Computed properties of Cd2Hg2SeTe3 (Cm)

The starting structure is that of CdTe (P6_3mc), with 1/4 of the Te replaced by Se and 1/2 of the Cd replaced by Hg in one ordered arrangement.

We optimised the atoms and lattice with plane-wave PBE in VASP, keeping the symmetry. We then ran the hybrid HSE06 (PySCF) on the result. For comparison we relaxed it with the machine-learned potential PET-MAD-S 1.6+D3(BJ).

Computing times, on virtual CPUs of a shared server
Method | k-points | One run
PBE (VASP) | 6×4×6 | not given
HSE06 (PySCF) | 3×2×3 | 1.8 h on 1 CPU
PET-MAD-S 1.6+D3(BJ) | n/a | under 1 s on 1 CPU
One run is the wall time to compute the 8-atom cell from scratch, at fixed geometry with those k-points, plus any analysis of its bands, orbitals and charges, which differs between methods.

Spin-orbit coupling is left out of the properties listed below, though the crystal holds Hg and Te.

data_Cd2Hg2SeTe3
_symmetry_space_group_name_H-M 'Cm'
_symmetry_Int_Tables_number 8
_cell_length_a 17.116
_cell_length_b 4.623
_cell_length_c 7.998
_cell_angle_alpha 90
_cell_angle_beta 117.85
_cell_angle_gamma 90
loop_
_atom_site_label
_atom_site_fract_x
_atom_site_fract_y
_atom_site_fract_z
Se1 0.3121 0 0.6457
Cd1 0.251 0 0.9036
Cd2 0.7573 0 0.4369
Te1 0.0604 0 0.7271
Te2 0.8098 0 0.1421
Te3 0.5666 0 0.2345
Hg1 0.4951 0 0.8319
Hg2 0.9977 0 0.3283

At 0 K, PBE finds no imaginary vibration at the zone centre.

Property | PBE | HSE06 | PET-MAD-S 1.6+D3(BJ)
Band gap (eV) | 0.00 | 0.25 | n/a
Formation energy (eV/atom) | −0.325 | n/a | −0.393
Volume per atom (Å³) | 34.97 | n/a | 33.21
Bulk modulus (GPa) | 36 | n/a | 42
Highest TO phonon at Γ (cm⁻¹) | 152 | n/a | 164

It has no band gap in PBE. The force field Stillinger-Weber disagrees on the highest TO phonon at Γ, giving 228 cm⁻¹.